Relaxed structures: Cu3Al2

Films of Cu3Al2 with (100) faces were cut to different thicknesses. Each has the bulk's composition, and bare surfaces. Indices refer to the conventional cell of the ordered crystal (C2/m). On the tetragonal axes of the simpler crystal in which Al and Cu aren't told apart, (100) is of the type {102}. The in-plane lattice was held at the bulk's, and all atoms relaxed.

The (100) surface of Cu3Al2 (C2/m), 3.5 Å film, relaxed in PBEsol (VASP):
5
Lattice="6.2921 0 0 0 2.9561 0 0 0 15.7333" pbc="T T F"
Al 3.247 1.478 6.687
Cu 1.175 0 7.09
Cu 5.559 1.478 7.867
Cu 3.65 0 8.643
Al 1.579 1.478 9.046

The (100) surface of Cu3Al2 (C2/m), 7.1 Å film, relaxed in PBEsol (VASP):
10
Lattice="6.2921 0 0 0 2.9561 0 0 0 19.2661" pbc="T T F"
Al 3.044 1.478 6.684
Cu 1.076 0 7.204
Cu 5.47 1.478 7.956
Cu 3.566 0 8.624
Al 1.558 1.478 9.193
Al 5.68 0 10.073
Cu 3.672 1.478 10.642
Cu 1.769 0 11.31
Cu 6.163 1.478 12.062
Al 4.195 0 12.582

The (100) surface of Cu3Al2 (C2/m), 10.6 Å film, relaxed in PBEsol (VASP):
15
Lattice="6.2921 0 0 0 2.9561 0 0 0 22.7989" pbc="T T F"
Al 2.663 1.478 6.856
Cu 0.74 0 7.483
Cu 5.081 1.478 7.936
Cu 3.27 0 8.803
Al 1.36 1.478 9.387
Al 5.448 0 9.982
Cu 3.603 1.478 10.866
Cu 1.68 0 11.399
Cu 6.048 1.478 11.933
Al 4.204 0 12.817
Al 2 1.478 13.412
Cu 0.089 0 13.996
Cu 4.57 1.478 14.863
Cu 2.62 0 15.316
Al 0.697 1.478 15.943
